Relaxed structures: CdSc2SnO6

Hydrostatic pressure was applied to CdSc2SnO6. The atoms and the lattice relaxed at each pressure.

CdSc2SnO6 (P-6m2), unstable to distortion according to a learned potential, relaxed in r2SCAN+D3(BJ)-ATM:
{"group": "P-6m2", "cell": {"a": 3.523, "c": 12.175}, "sites": [["Cd", "1c", "1/3", "2/3", 0], ["O", "1a", 0, 0, 0], ["O", "1b", 0, 0, 0.5], ["O", "2h", "1/3", "2/3", 0.1954], ["O", "2i", "2/3", "1/3", 0.3393], ["Sc", "2g", 0, 0, 0.239], ["Sn", "1f", "2/3", "1/3", 0.5]]}

CdSc2SnO6 (P-6m2), at 3 GPa, relaxed in r2SCAN:
{"group": "P-6m2", "cell": {"a": 3.517, "c": 12.038}, "sites": [["Cd", "1c", "1/3", "2/3", 0], ["O", "1a", 0, 0, 0], ["O", "1b", 0, 0, 0.5], ["O", "2h", "1/3", "2/3", 0.1946], ["O", "2i", "2/3", "1/3", 0.338], ["Sc", "2g", 0, 0, 0.2375], ["Sn", "1f", "2/3", "1/3", 0.5]]}

CdSc2SnO6 (P-6m2), at 3 GPa, relaxed in LDA:
{"group": "P-6m2", "cell": {"a": 3.478, "c": 11.824}, "sites": [["Cd", "1c", "1/3", "2/3", 0], ["O", "1a", 0, 0, 0], ["O", "1b", 0, 0, 0.5], ["O", "2h", "1/3", "2/3", 0.1936], ["O", "2i", "2/3", "1/3", 0.3351], ["Sc", "2g", 0, 0, 0.2369], ["Sn", "1f", "2/3", "1/3", 0.5]]}

CdSc2SnO6 (P-6m2), at 3 GPa, relaxed in r2SCAN+D3(BJ)-ATM:
{"group": "P-6m2", "cell": {"a": 3.513, "c": 11.986}, "sites": [["Cd", "1c", "1/3", "2/3", 0], ["O", "1a", 0, 0, 0], ["O", "1b", 0, 0, 0.5], ["O", "2h", "1/3", "2/3", 0.1943], ["O", "2i", "2/3", "1/3", 0.3375], ["Sc", "2g", 0, 0, 0.237], ["Sn", "1f", "2/3", "1/3", 0.5]]}

CdSc2SnO6 (P-6m2), at 6 GPa, relaxed in r2SCAN:
{"group": "P-6m2", "cell": {"a": 3.505, "c": 11.885}, "sites": [["Cd", "1c", "1/3", "2/3", 0], ["O", "1a", 0, 0, 0], ["O", "1b", 0, 0, 0.5], ["O", "2h", "1/3", "2/3", 0.1939], ["O", "2i", "2/3", "1/3", 0.3365], ["Sc", "2g", 0, 0, 0.2361], ["Sn", "1f", "2/3", "1/3", 0.5]]}

CdSc2SnO6 (P-6m2), at 6 GPa, relaxed in LDA:
{"group": "P-6m2", "cell": {"a": 3.468, "c": 11.679}, "sites": [["Cd", "1c", "1/3", "2/3", 0], ["O", "1a", 0, 0, 0], ["O", "1b", 0, 0, 0.5], ["O", "2h", "1/3", "2/3", 0.1931], ["O", "2i", "2/3", "1/3", 0.3338], ["Sc", "2g", 0, 0, 0.2357], ["Sn", "1f", "2/3", "1/3", 0.5]]}

CdSc2SnO6 (P-6m2), at 6 GPa, relaxed in r2SCAN+D3(BJ)-ATM:
{"group": "P-6m2", "cell": {"a": 3.502, "c": 11.832}, "sites": [["Cd", "1c", "1/3", "2/3", 0], ["O", "1a", 0, 0, 0], ["O", "1b", 0, 0, 0.5], ["O", "2h", "1/3", "2/3", 0.1937], ["O", "2i", "2/3", "1/3", 0.336], ["Sc", "2g", 0, 0, 0.2356], ["Sn", "1f", "2/3", "1/3", 0.5]]}

CdSc2SnO6 (P-6m2), at 9 GPa, relaxed in r2SCAN:
{"group": "P-6m2", "cell": {"a": 3.494, "c": 11.751}, "sites": [["Cd", "1c", "1/3", "2/3", 0], ["O", "1a", 0, 0, 0], ["O", "1b", 0, 0, 0.5], ["O", "2h", "1/3", "2/3", 0.1934], ["O", "2i", "2/3", "1/3", 0.3353], ["Sc", "2g", 0, 0, 0.235], ["Sn", "1f", "2/3", "1/3", 0.5]]}

CdSc2SnO6 (P-6m2), at 9 GPa, relaxed in LDA:
{"group": "P-6m2", "cell": {"a": 3.458, "c": 11.551}, "sites": [["Cd", "1c", "1/3", "2/3", 0], ["O", "1a", 0, 0, 0], ["O", "1b", 0, 0, 0.5], ["O", "2h", "1/3", "2/3", 0.1929], ["O", "2i", "2/3", "1/3", 0.3326], ["Sc", "2g", 0, 0, 0.2346], ["Sn", "1f", "2/3", "1/3", 0.5]]}

CdSc2SnO6 (P-6m2), at 9 GPa, relaxed in r2SCAN+D3(BJ)-ATM:
{"group": "P-6m2", "cell": {"a": 3.491, "c": 11.7}, "sites": [["Cd", "1c", "1/3", "2/3", 0], ["O", "1a", 0, 0, 0], ["O", "1b", 0, 0, 0.5], ["O", "2h", "1/3", "2/3", 0.1933], ["O", "2i", "2/3", "1/3", 0.3348], ["Sc", "2g", 0, 0, 0.2345], ["Sn", "1f", "2/3", "1/3", 0.5]]}
